Relaxed structures: AlB5N6

In AlB5N6, one N atom in 18 (site 2 of 6) was replaced by C or Se. All runs used one cell of 36 atoms, in which the atoms and the lattice relaxed.

C substituting for N (site 2 of 6) in AlB5N6 (Cm), 1 in 18, spin-polarized, relaxed in rVV10:
36
Lattice="3.9718 0 -5.9285 -6.5428 -3.8697 -0.3936 -6.5428 3.8697 -0.3936" pbc="T T T"
N -8.246 0.012 -6.14
N -1.655 -1.29 -5.686
N -1.703 1.278 -5.746
B -7.524 1.275 -5.625
B -9.628 0.002 -5.453
B -1.05 2.58 -5.251
B -0.981 0.015 -5.232
B -3.085 1.288 -5.06
B -3.062 -1.29 -5.036
N -6.434 1.249 -4.787
N -3.687 2.58 -4.752
N -3.649 -2.579 -4.703
N -3.649 -0.001 -4.703
C -6.603 -1.29 -4.634
N 0.109 0.041 -4.394
Al -5.452 2.58 -4.115
Al -5.397 -2.56 -4.041
Al -5.397 -0.02 -4.041
N -9.558 -0.001 -2.123
N -5.207 2.58 -2.081
N -5.197 -2.579 -2.047
N -5.197 0 -2.047
B -8.103 -0.004 -1.876
B -3.703 -2.582 -1.833
B -3.703 0.003 -1.833
N -7.41 1.289 -1.784
B -3.712 2.58 -1.833
N -7.413 -1.29 -1.712
N -3.015 -1.29 -1.725
N -3.015 1.291 -1.73
B -5.91 -1.29 -1.491
B -1.558 -1.29 -1.501
B -5.914 1.287 -1.498
B -1.56 1.294 -1.482
N -0.868 0.001 -1.391
B 0.629 0.002 -1.104

Se substituting for N (site 2 of 6) in AlB5N6 (Cm), 1 in 18, spin-polarized, relaxed in rVV10:
36
Lattice="3.8604 0 -6.1223 -6.4714 -3.8766 -0.4785 -6.4714 3.8766 -0.4785" pbc="T T T"
N -8.167 0.031 -6.59
N -1.695 1.261 -6.112
N -1.609 -1.292 -5.978
B -7.389 1.273 -6.037
B -9.526 0.01 -5.83
B -0.994 2.584 -5.782
B -0.918 0.019 -5.559
B -3.055 1.282 -5.351
B -3.02 -1.292 -5.3
N -6.283 1.204 -5.208
N -3.626 2.584 -5.031
N -3.615 -2.574 -4.945
N -3.615 -0.01 -4.945
N 0.188 0.088 -4.729
Al -5.41 2.584 -4.481
Se -7.315 -1.292 -4.262
Al -5.363 -2.592 -4.219
Al -5.363 0.007 -4.219
N -5.194 2.584 -2.263
N -5.178 -2.579 -2.213
N -9.498 0.008 -2.224
N -5.178 -0.005 -2.213
B -3.688 -2.589 -1.95
B -8.068 0.004 -1.895
B -3.688 0.004 -1.95
N -7.369 1.291 -1.878
N -3.011 -1.292 -1.843
B -3.748 2.584 -1.79
B -5.874 1.287 -1.661
N -3.027 1.285 -1.746
N -7.386 -1.292 -1.626
B -5.857 -1.292 -1.572
B -1.575 -1.292 -1.549
N -0.898 0.001 -1.399
B -1.597 1.288 -1.417
B 0.597 0.005 -1.182
